Monoclinic Ca2HfRuO6 from first principles

Ca2HfRuO6 was modelled from Sr2HfRuO6 (C2/m; itself made from SrRuO3 by substitution) by replacing Sr by Ca.

VASP relaxed the cell in PBEsol, with PBE PAW potentials (O, Ca_sv, Ru_pv, Hf_pv), a 520 eV cutoff, Gaussian smearing of 0.1 eV. A copy was also relaxed with the machine-learned potential MACE-MPA-0.

Computing times, on virtual CPUs of a shared server
Method | k-points | One run
PBEsol (VASP) | 7×7×7 | 2.6 min on 6 CPUs
TPSS (VASP) | 7×7×7 | 5.4 min on 8 CPUs
MACE-MPA-0 | n/a | under 1 s on 1 CPU
One run is the wall time to compute the 10-atom cell from scratch, at fixed geometry with those k-points, plus any analysis of its bands, orbitals and charges, which differs between methods.

A machine-learned potential finds that this structure, once disturbed, distorts and gains at least 17 meV per atom. PBEsol often misses the gap of magnetic compounds like this one. Bulk Ca2HfRuO6 was computed with parallel spins. At its relaxed geometry under PBEsol, one antiparallel start ends about 65 meV per magnetic atom higher, and no other order was tried.

The crystal is monoclinic (C2/m). Its primitive cell in POSCAR format:
Ca2HfRuO6
1.0
4.8035 -2.7777 0.0019
4.8035 2.7777 0.0019
-3.2718 0 4.4856
O Ca Ru Hf
6 2 1 1
Direct
0.302 0.8084 0.8005
0.2441 0.2441 0.6442
0.1916 0.698 0.1995
0.8084 0.302 0.8005
0.7559 0.7559 0.3558
0.698 0.1916 0.1995
0.2522 0.2522 0.2324
0.7478 0.7478 0.7676
0 0 0.5
0.5 0.5 0

At 0 K, MACE-MPA-0 finds it unstable, with imaginary vibration in a supercell of 80 atoms (down to 105i cm⁻¹).

Property | Method and value
Formation energy (eV/atom) | PBEsol gives −2.688, MACE-MPA-0 gives −2.729
Spin moment per atom (μB) | PBEsol gives 0.20
Volume per atom (Å³) | PBEsol gives 11.97, MACE-MPA-0 gives 12.50
Bulk modulus (GPa) | MACE-MPA-0 gives 166

It has no band gap in PBEsol, and the states at the Fermi level are mainly Ru d.